Relaxed structures: BaZnO2

Films of BaZnO2 with (100) faces were cut to different thicknesses. Each has the bulk's composition, and bare surfaces. Indices refer to the conventional cell of the ordered crystal (Pna21). The in-plane lattice was held at the bulk's, and all atoms relaxed.

BaZnO2 (Pna21), relaxed in LDA (SIESTA):
{"group": "Pna2_1", "cell": {"a": 6.216, "b": 7.292, "c": 5.762}, "sites": [["Ba", "4a", 0.1442, 0.1123, 0.0016], ["O", "4a", 0.012, 0.4157, 0.8256], ["O", "4a", 0.1109, 0.1557, 0.4464], ["Zn", "4a", 0.0783, 0.634, 0.0071]]}

The (100) surface of BaZnO2 (Pna21), 6.3 Å film, relaxed in HSE06 (our DFT code):
16
Lattice="7.3757 0 0 0 5.86 0 0 0 17.9379" pbc="T T F"
Ba 2.618 2.862 6.047
O 2.578 0.548 6.796
O 4.776 3.433 6.82
Zn 6.461 2.795 7.135
O 0.669 3.864 7.338
Zn 0.894 5.764 7.303
O 6.876 1.072 7.802
Ba 4.63 5.672 8.072
Ba 0.942 2.742 9.866
O 3.189 4.002 10.136
O 4.357 0.934 10.6
Zn 4.582 2.834 10.634
Zn 2.773 5.725 10.803
O 1.089 0.503 11.118
O 6.266 3.478 11.142
Ba 6.306 5.792 11.891

The (100) surface of BaZnO2 (Pna21), 6.3 Å film, relaxed in PBEsol (our DFT code):
16
Lattice="7.3117 0 0 0 5.8111 0 0 0 17.9379" pbc="T T F"
Ba 2.542 2.857 6.101
O 2.562 0.52 6.775
O 4.72 3.355 6.827
Zn 6.385 2.765 7.242
O 0.643 3.847 7.446
Zn 0.913 5.732 7.402
O 6.87 1.093 7.975
Ba 4.612 5.625 8.039
Ba 0.956 2.719 9.899
O 3.214 3.998 9.963
O 4.299 0.941 10.492
Zn 4.569 2.826 10.536
Zn 2.729 5.671 10.696
O 1.064 0.45 11.111
O 6.218 3.426 11.163
Ba 6.197 5.763 11.837

The (100) surface of BaZnO2 (Pna21), 6.3 Å film, relaxed in r2SCAN (our DFT code):
16
Lattice="7.3482 0 0 0 5.859 0 0 0 17.9379" pbc="T T F"
Ba 2.532 2.888 6.127
O 2.558 0.5 6.751
O 4.752 3.339 6.82
Zn 6.421 2.786 7.272
Zn 0.921 5.783 7.431
O 0.608 3.907 7.493
O 6.941 1.127 8.01
Ba 4.66 5.676 7.993
Ba 0.985 2.746 9.945
O 3.267 4.056 9.928
O 4.282 0.978 10.444
Zn 4.595 2.853 10.507
Zn 2.747 5.716 10.666
O 1.078 0.41 11.118
O 6.232 3.429 11.186
Ba 6.206 5.818 11.811

The (100) surface of BaZnO2 (Pna21), 6.3 Å film, relaxed in r2SCAN+D3(BJ) (our DFT code):
16
Lattice="7.3202 0 0 0 5.8382 0 0 0 17.9379" pbc="T T F"
Ba 2.5 2.895 6.172
O 2.534 0.486 6.738
O 4.742 3.292 6.809
Zn 6.396 2.769 7.333
Zn 0.927 5.772 7.493
O 0.591 3.905 7.568
Ba 4.658 5.661 7.944
O 6.934 1.134 8.107
O 3.274 4.053 9.83
Ba 0.998 2.742 9.994
O 4.251 0.986 10.37
Zn 4.587 2.852 10.445
Zn 2.736 5.688 10.605
O 1.082 0.373 11.129
O 6.194 3.405 11.2
Ba 6.16 5.814 11.766

The (100) surface of BaZnO2 (Pna21), 9.5 Å film, relaxed in HSE06 (our DFT code):
24
Lattice="7.3757 0 0 0 5.86 0 0 0 21.0914" pbc="T T F"
Ba 2.302 2.905 6.319
O 1.995 0.612 6.822
O 0.395 3.752 7.587
Zn 6.214 2.696 7.664
O 4.377 3.206 7.855
Zn 0.596 5.754 7.975
O 6.327 0.88 8.187
Ba 3.941 0.035 8.289
Zn 4.699 2.988 9.901
O 1.13 5.651 9.999
Ba 1.174 3.021 10.07
O 3.417 1.657 10.413
O 3.959 4.587 10.679
Ba 6.201 0.091 11.022
O 6.246 2.721 11.093
Zn 2.677 0.058 11.19
Ba 3.434 2.965 12.803
O 1.048 3.81 12.905
Zn 6.78 2.824 13.116
O 2.998 0.276 13.236
Zn 1.162 5.626 13.428
O 6.98 0.822 13.504
O 5.381 3.542 14.269
Ba 5.074 5.835 14.772

The (100) surface of BaZnO2 (Pna21), 9.5 Å film, relaxed in PBEsol (our DFT code):
24
Lattice="7.3117 0 0 0 5.8111 0 0 0 21.0914" pbc="T T F"
Ba 2.254 2.903 6.321
O 1.943 0.623 6.836
O 0.375 3.735 7.619
Zn 6.139 2.687 7.721
O 4.284 3.155 7.859
Zn 0.576 5.725 8.006
O 6.24 0.872 8.244
Ba 3.871 0.026 8.308
Zn 4.685 2.944 9.881
O 1.101 5.633 10.005
Ba 1.201 2.985 10.068
O 3.443 1.591 10.422
O 3.869 4.496 10.67
Ba 6.111 0.079 11.023
O 6.211 2.727 11.086
Zn 2.627 0.039 11.21
Ba 3.441 2.932 12.783
O 1.071 3.778 12.848
Zn 6.736 2.82 13.085
O 3.028 0.249 13.232
Zn 1.173 5.593 13.371
O 6.936 0.83 13.473
O 5.369 3.529 14.256
Ba 5.058 5.808 14.771

The (100) surface of BaZnO2 (Pna21), 9.5 Å film, relaxed in r2SCAN (our DFT code):
24
Lattice="7.3482 0 0 0 5.859 0 0 0 21.0914" pbc="T T F"
Ba 2.239 2.926 6.295
O 1.928 0.624 6.811
O 0.347 3.78 7.611
Zn 6.157 2.712 7.705
O 4.303 3.17 7.857
Zn 0.564 5.772 7.997
O 6.278 0.899 8.234
Ba 3.888 0.023 8.279
Zn 4.702 2.964 9.889
O 1.117 5.699 9.991
Ba 1.213 2.999 10.064
O 3.494 1.582 10.439
O 3.854 4.512 10.652
Ba 6.135 0.07 11.027
O 6.231 2.77 11.1
Zn 2.646 0.035 11.202
Ba 3.46 2.952 12.813
O 1.07 3.829 12.857
Zn 6.784 2.842 13.094
O 3.045 0.24 13.234
Zn 1.191 5.641 13.386
O 7.001 0.85 13.48
O 5.42 3.553 14.28
Ba 5.109 5.856 14.796

The (100) surface of BaZnO2 (Pna21), 9.5 Å film, relaxed in r2SCAN+D3(BJ) (our DFT code):
24
Lattice="7.3202 0 0 0 5.8382 0 0 0 21.0914" pbc="T T F"
Ba 2.225 2.924 6.288
O 1.908 0.625 6.807
O 0.342 3.769 7.614
Zn 6.127 2.704 7.709
O 4.272 3.154 7.858
Zn 0.554 5.755 8.004
Ba 3.86 0.019 8.283
O 6.242 0.898 8.252
Zn 4.69 2.948 9.885
O 1.109 5.691 9.991
Ba 1.218 2.981 10.06
O 3.498 1.563 10.446
O 3.822 4.482 10.646
Ba 6.103 0.062 11.032
O 6.212 2.772 11.101
Zn 2.63 0.029 11.206
Ba 3.46 2.939 12.809
O 1.078 3.817 12.839
Zn 6.767 2.836 13.088
O 3.048 0.235 13.234
Zn 1.193 5.624 13.382
O 6.978 0.85 13.477
O 5.413 3.544 14.284
Ba 5.095 0.005 14.804

The (100) surface of BaZnO2 (Pna21), 9.5 Å film, relaxed in LDA (SIESTA):
24
Lattice="7.2898 0 0 0 5.7629 0 0 0 21.0914" pbc="T T F"
Ba 2.241 2.905 6.358
O 1.927 0.604 6.845
Zn 6.119 2.677 7.737
O 0.364 3.726 7.652
O 4.262 3.113 7.876
Zn 0.568 5.7 8.036
Ba 3.85 0.02 8.326
O 6.217 0.89 8.329
Zn 4.678 2.893 9.881
O 1.099 5.608 10.003
Ba 1.206 2.927 10.064
O 3.463 1.542 10.442
O 3.827 4.423 10.65
Ba 6.084 0.045 11.027
O 6.19 2.727 11.088
Zn 2.612 0.012 11.21
Ba 3.44 2.901 12.766
O 1.073 3.772 12.762
Zn 6.722 2.819 13.055
O 3.028 0.232 13.215
O 6.926 0.845 13.439
Zn 1.17 5.558 13.354
O 5.363 3.486 14.246
Ba 5.049 0.024 14.733

The (100) surface of BaZnO2 (Pna21), 12.6 Å film, relaxed in HSE06 (our DFT code):
32
Lattice="7.3757 0 0 0 5.86 0 0 0 24.2449" pbc="T T F"
Ba 2.311 3.082 5.989
O 2.174 0.778 6.597
O 4.392 3.38 7.275
Zn 6.192 2.912 7.522
O 0.45 3.935 7.481
Zn 0.802 0.033 7.749
Ba 4.229 0.134 7.904
O 6.62 1.144 8.124
O 1.569 0.081 9.735
Ba 1.42 2.773 9.656
O 4.382 0.929 10.328
Zn 4.858 2.718 10.64
Ba 6.651 5.796 10.799
O 3.355 3.764 11.048
O 6.622 3.15 11.147
Zn 2.978 5.692 11.105
O 2.934 0.22 13.098
Zn 6.666 2.762 13.14
O 7.043 0.834 13.197
Ba 2.964 2.866 13.446
Zn 1.17 5.648 13.605
O 0.694 3.859 13.917
O 5.257 3.011 14.51
Ba 5.108 5.703 14.589
O 2.932 4.074 16.121
Ba 0.542 3.064 16.341
Zn 4.49 2.963 16.496
Zn 2.505 5.842 16.723
O 4.138 1.005 16.764
O 0.704 0.45 16.97
O 5.862 3.708 17.648
Ba 5.999 0.152 18.256

The (100) surface of BaZnO2 (Pna21), 12.6 Å film, relaxed in r2SCAN+D3(BJ) (our DFT code):
32
Lattice="7.3202 0 0 0 5.8382 0 0 0 24.2449" pbc="T T F"
Ba 2.228 3.022 6.084
O 2.105 0.681 6.616
O 4.227 3.23 7.584
O 0.362 3.877 7.571
Zn 6.069 2.857 7.75
Zn 0.751 5.831 7.806
Ba 4.111 0.075 8.067
O 6.53 1.07 8.239
O 1.624 0.044 9.744
Ba 1.579 2.796 9.691
O 4.311 1.055 10.42
Zn 4.913 2.81 10.571
Ba 6.625 5.825 10.829
O 6.686 3.165 11.075
O 3.478 3.893 11.073
Zn 2.962 5.756 11.202
Zn 6.622 2.837 13.043
O 3.026 0.246 13.17
O 7.138 0.974 13.172
Ba 2.965 2.906 13.416
Zn 1.253 5.729 13.674
O 0.651 3.974 13.825
O 5.284 2.963 14.501
Ba 5.24 5.715 14.554
O 2.869 3.989 16.006
Ba 0.451 2.994 16.178
Zn 4.411 2.912 16.439
Zn 2.409 5.776 16.495
O 0.567 0.311 16.66
O 4.022 0.958 16.674
O 5.765 3.6 17.629
Ba 5.888 0.103 18.161

The (100) surface of BaZnO2 (Pna21), 15.8 Å film, relaxed in HSE06 (our DFT code):
40
Lattice="7.3757 0 0 0 5.86 0 0 0 27.3985" pbc="T T F"
Ba 2.146 3.029 5.873
O 1.936 0.893 6.836
O 4.214 3.442 7.064
O 0.196 3.93 7.239
Zn 5.961 2.877 7.397
Zn 0.527 5.814 7.76
Ba 3.992 0.039 8.099
O 6.409 1.189 8.259
Ba 1.177 2.769 9.419
O 1.422 5.421 9.686
O 4.354 4.795 10.494
O 3.325 1.83 10.598
Zn 4.825 2.966 10.579
Ba 6.616 5.852 10.927
Zn 2.79 5.8 11.075
O 6.597 2.792 11.228
Ba 2.638 2.63 13.03
O 2.548 5.798 13.053
Zn 6.497 2.548 13.252
O 6.793 0.612 13.369
O 0.582 3.542 14.029
Zn 0.879 5.478 14.146
O 4.827 2.868 14.345
Ba 4.738 5.56 14.369
O 0.778 5.722 16.17
Zn 4.586 2.87 16.323
Ba 0.76 2.922 16.472
Zn 2.551 0.036 16.82
O 4.051 4.76 16.8
O 3.022 1.865 16.904
O 5.953 2.491 17.712
Ba 6.199 5.699 17.979
O 0.967 4.119 19.139
Ba 3.383 2.969 19.299
Zn 6.849 2.884 19.639
Zn 1.415 5.807 20.002
O 7.179 1 20.16
O 3.161 0.512 20.334
O 5.44 3.824 20.563
Ba 5.229 0.099 21.526

The (100) surface of BaZnO2 (Pna21), 15.8 Å film, relaxed in PBEsol (our DFT code):
40
Lattice="7.3117 0 0 0 5.8111 0 0 0 27.3985" pbc="T T F"
Ba 1.977 3.002 6.023
O 1.759 0.887 7.004
O 3.999 3.358 7.284
O 0.04 3.879 7.378
Zn 5.749 2.841 7.622
Zn 0.375 5.74 7.934
Ba 3.811 0.031 8.28
O 6.212 1.158 8.471
Ba 1.127 2.698 9.49
O 1.277 5.361 9.812
O 3.348 1.672 10.448
Zn 4.832 2.819 10.447
O 4.125 4.573 10.735
Ba 6.412 5.71 11.098
O 6.552 2.782 11.23
Zn 2.641 5.77 11.172
Ba 2.782 2.9 12.817
O 2.489 0.168 13.102
Zn 6.469 2.633 13.243
O 6.62 0.688 13.491
O 0.692 3.594 13.907
Zn 0.842 5.539 14.156
O 4.822 3.073 14.297
Ba 4.53 5.806 14.582
Zn 4.67 2.865 16.226
O 0.759 5.688 16.169
Ba 0.9 2.804 16.301
O 3.187 1.668 16.663
O 3.964 4.578 16.95
Zn 2.479 5.725 16.951
O 6.035 2.456 17.587
Ba 6.184 5.604 17.908
O 1.099 4.064 18.927
Ba 3.5 2.937 19.119
Zn 6.937 2.834 19.464
Zn 1.562 5.746 19.777
O 7.272 0.973 20.021
O 3.313 0.453 20.115
O 5.553 3.793 20.395
Ba 5.334 0.096 21.375

The (100) surface of BaZnO2 (Pna21), 15.8 Å film, relaxed in r2SCAN (our DFT code):
40
Lattice="7.3482 0 0 0 5.859 0 0 0 27.3985" pbc="T T F"
Ba 1.987 3.018 5.986
O 1.777 0.85 6.915
O 4.017 3.348 7.3
O 0.029 3.914 7.365
Zn 5.79 2.856 7.596
Zn 0.392 5.788 7.894
Ba 3.844 0.032 8.243
O 6.27 1.166 8.423
Ba 1.168 2.733 9.476
O 1.306 5.44 9.776
O 3.411 1.666 10.451
Zn 4.863 2.852 10.45
O 4.127 4.588 10.753
Ba 6.449 5.765 11.081
O 6.593 2.822 11.218
Zn 2.665 5.823 11.161
Ba 2.786 2.929 12.83
O 2.486 0.168 13.091
Zn 6.506 2.671 13.238
O 6.672 0.726 13.486
O 0.676 3.656 13.913
Zn 0.842 5.6 14.161
O 4.862 3.097 14.307
Ba 4.562 0 14.568
Zn 4.684 2.893 16.238
O 0.755 5.751 16.181
Ba 0.899 2.836 16.318
O 3.221 1.659 16.646
O 3.938 4.595 16.948
Zn 2.485 5.782 16.948
O 6.042 2.51 17.622
Ba 6.18 5.662 17.923
O 1.079 4.096 18.976
Ba 3.504 2.961 19.156
Zn 6.957 2.859 19.505
Zn 1.558 5.786 19.802
O 7.32 0.985 20.034
O 3.331 0.419 20.098
O 5.572 3.78 20.483
Ba 5.361 0.089 21.413

The (100) surface of BaZnO2 (Pna21), 15.8 Å film, relaxed in r2SCAN+D3(BJ) (our DFT code):
40
Lattice="7.3202 0 0 0 5.8382 0 0 0 27.3985" pbc="T T F"
Ba 2 3.008 6.003
O 1.792 0.832 6.913
O 4.006 3.312 7.36
O 0.045 3.895 7.381
Zn 5.786 2.841 7.637
Zn 0.412 5.765 7.911
Ba 3.849 0.032 8.268
O 6.273 1.157 8.459
Ba 1.215 2.722 9.486
O 1.335 5.428 9.781
O 3.436 1.651 10.482
Zn 4.878 2.843 10.479
O 4.13 4.567 10.783
Ba 6.45 5.746 11.085
O 6.616 2.836 11.218
Zn 2.673 5.799 11.183
Ba 2.763 2.911 12.845
O 2.475 0.177 13.106
Zn 6.485 2.68 13.228
O 6.653 0.744 13.473
O 0.667 3.663 13.925
Zn 0.835 5.599 14.17
O 4.845 3.096 14.293
Ba 4.557 5.83 14.553
Zn 4.647 2.88 16.215
O 0.704 5.755 16.18
Ba 0.87 2.827 16.313
O 3.19 1.648 16.615
O 3.884 4.571 16.917
Zn 2.442 5.762 16.92
O 5.985 2.509 17.617
Ba 6.105 5.641 17.913
O 1.048 4.076 18.939
Ba 3.471 2.951 19.13
Zn 6.908 2.846 19.487
Zn 1.535 5.76 19.762
O 3.315 0.393 20.039
O 7.275 0.976 20.017
O 5.528 3.751 20.486
Ba 5.32 0.089 21.396
